Crystal record: BaSr3S6 (Imm2)

BaSr3S6 was built from Ba2S3 (I41md) by replacing 75% of the Ba by Sr in an ordered pattern.

Method
Structure relaxed by r2SCAN in the program VASP. Also run on that structure: the hybrid HSE06 (Quantum ESPRESSO). Relaxed separately: PBEsol (VASP).

Computing times, on virtual CPUs of a shared Intel Xeon server
Method | k-points | One run
r2SCAN (VASP) | 5×5×5 | not given
r2SCAN (GPAW) | 5×5×5 | not given
PBEsol (VASP) | 5×5×5 | not given
rSCAN (Quantum ESPRESSO) | 5×5×5 | 4.2 min on 4 CPUs
HSE06 (Quantum ESPRESSO) | 3×3×3 | 7.2 min on 16 CPUs
One run is the wall time to compute the 10-atom cell from scratch, at fixed geometry with those k-points, plus any analysis of its bands, orbitals and charges, which differs between methods.

The HSE06 k-mesh misses a band edge, which was reached by a step of 0.54 eV along the r2SCAN bands. The formation energy's elemental references include the S8 molecule.

Structure
The crystal is orthorhombic (Imm2). Its primitive cell in extended XYZ format, in Å:
10
Lattice="0 5.8719 0 0 0 5.8423 7.7026 -2.936 -2.9211" pbc="T T T"
S 5.555 1.053 0
S 1.597 0 1.874
S 1.597 0 3.969
S 5.555 -1.053 0
S 0.093 2.936 0
S 3.796 2.936 2.921
Sr 0.705 2.936 2.921
Sr 6.949 2.936 2.921
Sr 3.096 2.936 0
Ba 4.572 0 2.921

Stability
At 0 K, local-orbital PBEsol+D3(BJ) in the program SIESTA finds no imaginary vibration at the zone centre, though the machine-learned potential PET-OMat-S+D3(BJ) finds almost no stiffness against one strain. Its r2SCAN energy of mixing from Ba2S3 and Sr2S3 in the I41md structure is +15 meV/atom.

Properties
Property | Method and value
Band gap (eV) | r2SCAN gives 1.57, HSE06 gives 2.29, PBEsol gives 1.15
Formation energy (eV/atom) | r2SCAN gives −1.873, PBEsol gives −1.664
Volume per atom (Å³) | r2SCAN gives 26.42, PBEsol gives 25.18

In r2SCAN the valence edge is mainly S p; the conduction edge is mainly S p and S s.